Computed properties of Co2Zn2O2TeSe (P3m1)

Co2Zn2O2TeSe was built from CoZnOS (P3m1; itself made from ZnO by substitution) by replacing S by Te, then making a 1 + 1 superlattice of Te and Se (0001) planes (on the ordered crystal's own axes).

Method
VASP relaxed the cell in PBEsol, with PBE PAW potentials (O, Co, Zn, Se, Te), a 520 eV cutoff, Gaussian smearing of 0.1 eV. That geometry also served for local-orbital LDA+U (GPAW; U = 3.3 eV on Co 3d) and LAK (VASP). A copy was also relaxed with the machine-learned potential SevenNet-l3i5.

Computing times, on virtual CPUs of a shared server
Method | k-points | One run
PBEsol (VASP) | 12×12×3 | not given
LDA+U (GPAW) | 12×12×3 | 9.7 min on 8 CPUs
LAK (VASP) | 12×12×3 | not given
SevenNet-l3i5 | n/a | under 1 s on 1 CPU
One run is the wall time to compute the 8-atom cell from scratch, at fixed geometry with those k-points, plus any analysis of its bands, orbitals and charges, which differs between methods.

The density of states is a broadened average over interpolated bands, and can be 20% or more from the value at the Fermi level itself. The spins were started parallel, and another order may lie lower. A review of the runs doubts the density of states, as the average over energy may be far from the value at the Fermi level itself, and can even change the other way.

Structure
The crystal is trigonal (P3m1). Its primitive cell in POSCAR format:
Co2Zn2O2TeSe
1.0
3.513 0 0
-1.7565 3.0424 0
0 0 12.3469
O Se Te Co Zn
2 1 1 2 2
Direct
0.6667 0.3333 0.2032
0.6667 0.3333 0.6831
0 0 0.4279
0 0 0.919
0 0 0.2365
0 0 0.7134
0.6667 0.3333 0.0506
0.6667 0.3333 0.5268

Properties
Property | Method and value
Formation energy (eV/atom) | PBEsol gives −0.289
Spin moment per atom (μB) | PBEsol gives 0.66, LDA+U gives 0.70, LAK gives 0.70
Volume per atom (Å³) | PBEsol gives 16.50, SevenNet-l3i5 gives 17.63
Bulk modulus (GPa) | SevenNet-l3i5 gives 77
Density of states within 0.4 eV of E_F (states/eV per atom) | PBEsol gives 0.68, LDA+U gives 0.32, LAK gives 0.30

It has no band gap in PBEsol, and the states at the Fermi level are mainly Co d.

Stability
At 0 K, SevenNet-l3i5 finds no imaginary vibration in a supercell of 32 atoms.